Relaxed structures: HfGeO4

Biaxial strain was applied to HfGeO4 in the (001) plane. Positive strain is tensile. The atoms and the rest of the lattice relaxed, so that the only stress is the imposed one.

HfGeO4 (I41/a), -3% biaxial strain in the (001) plane, relaxed in PBEsol (VASP):
{"group": "I4_1/a", "origin": 2, "cell": {"a": 4.698, "c": 10.718}, "sites": [["Ge", "4b", 0, 0.25, 0.625], ["Hf", "4a", 0, 0.25, 0.125], ["O", "16f", 0.1777, 0.4819, 0.2914]]}

HfGeO4 (I41/a), -1.5% biaxial strain in the (001) plane, relaxed in PBEsol (VASP):
{"group": "I4_1/a", "origin": 2, "cell": {"a": 4.77, "c": 10.571}, "sites": [["Ge", "4b", 0, 0.25, 0.625], ["Hf", "4a", 0, 0.25, 0.125], ["O", "16f", 0.1765, 0.4814, 0.2916]]}

HfGeO4 (I41/a), +1.5% biaxial strain in the (001) plane, relaxed in PBEsol (VASP):
{"group": "I4_1/a", "origin": 2, "cell": {"a": 4.915, "c": 10.314}, "sites": [["Ge", "4b", 0, 0.25, 0.625], ["Hf", "4a", 0, 0.25, 0.125], ["O", "16f", 0.1725, 0.4799, 0.2922]]}

HfGeO4 (I41/a), +3% biaxial strain in the (001) plane, relaxed in PBEsol (VASP):
{"group": "I4_1/a", "origin": 2, "cell": {"a": 4.988, "c": 10.199}, "sites": [["Ge", "4b", 0, 0.25, 0.625], ["Hf", "4a", 0, 0.25, 0.125], ["O", "16f", 0.1696, 0.479, 0.2923]]}

HfGeO4 (I41/a), +3% biaxial strain in the (001) plane, other dimensions held, relaxed in PBEsol (VASP):
{"group": "I4_1/a", "origin": 2, "cell": {"a": 4.988, "c": 10.437}, "sites": [["Ge", "4b", 0, 0.25, 0.625], ["Hf", "4a", 0, 0.25, 0.125], ["O", "16f", 0.1711, 0.4787, 0.2936]]}
